Magnetic moments of Li4Rh3CoO8 (P-1)

The starting structure is that of Li4VCr3O8 (P-1), with V replaced by Co, and Cr replaced by Rh.

Method
VASP relaxed the atoms and the lattice in PBE+U, with PBE PAW potentials (Li_sv, O, Co, Rh_pv), a 520 eV cutoff, Gaussian smearing of 0.05 eV, U = 3.32 eV on Co d and 5×5×4 k-points along the computed cell's own vectors. r2SCAN was run once at that geometry, with no U, from the same starting spins. The spins are collinear and spin–orbit coupling is left out, so no moment has an orbital part. An atom's moment is the part within a sphere round it, so the atoms' moments needn't add up to the cell's. In a test, such moments on V to Ni lay typically 0.2 to 0.4 μB from measured ordered moments.

Computing times, on virtual CPUs of a shared server
Method | k-points | Work | Runs | Total CPU time
PBE+U (VASP) | 5×5×4 | 1 cell of 16 atoms, relaxed | 10 | 4.5 h
r2SCAN (VASP) | 5×5×4 | 1 cell of 16 atoms, fixed geometry | 1 | 47 min
A total includes any relaxation, mostly from another method's geometry, and further runs for band edges, spin states, other properties or references, whose cells and meshes can differ.

In a metal, r2SCAN tends to overstate moments. The PBE+U formation energy is against the pure elements, each relaxed by the same method but with no U on Co. It includes the fitted corrections of Wang et al. (2021) that the Materials Project uses: −0.687 eV for each O and −1.638 eV for each Co. In a test on known compounds, such values lay typically 0.05 eV per atom from measured enthalpies, and over 0.18 in one case of ten. It doesn't show whether the crystal is stable against other compounds.

Structure
The crystal is triclinic, P-1 (No. 2), with a = 5.090 Å, b = 5.276 Å, c = 6.095 Å, α = 89.9°, β = 72.4°, γ = 80.0°. These and the sites are of the conventional cell, and the computed one has 16 atoms.

Element | Site | Position | Spin moment in PBE+U (μB) | Spin moment in r2SCAN (μB)
Li | 2i | 0.0032, 0.2624, 0.1278 | 0.00 | 0.00
Li | 2i | 0.0046, 0.2434, 0.6192 | 0.00 | 0.00
O | 2i | 0.2759, 0.8721, 0.0565 | 0.02 | 0.02
O | 2i | 0.2685, 0.3670, 0.3009 | 0.08 | 0.10
O | 2i | 0.2698, 0.3659, 0.8161 | 0.08 | 0.10
O | 2i | 0.7332, 0.1172, 0.4409 | 0.06 | 0.08
Co | 1h | 1/2, 1/2, 1/2 | 2.71 | 2.79
Rh | 2i | 0.5001, 0.0001, 0.2514 | 0.23 | 0.16
Rh | 1e | 1/2, 1/2, 0 | 0.23 | 0.20

Results
Property | Method and value
Net spin moment of the 16-atom cell | PBE+U gives 3.99 μB, r2SCAN gives 4.00 μB
Formation energy | PBE+U gives −1.643 eV/atom
Volume | PBE+U gives 9.59 Å³ per atom

In PBE+U the state given has parallel spins, and no gap or one of under 0.1 eV. Its spins started with sizes of 4 μB on Co and 1 μB on Rh. The crystal was relaxed from a start with parallel spins. No other order was tried, so the true one is left open. The same was done from low starting moments on Co, which ended 9 meV per atom higher, with no moment on Co. The relaxation kept the symmetry of the atoms and their starting spins. Any distortions of under 0.02 Å were then averaged out.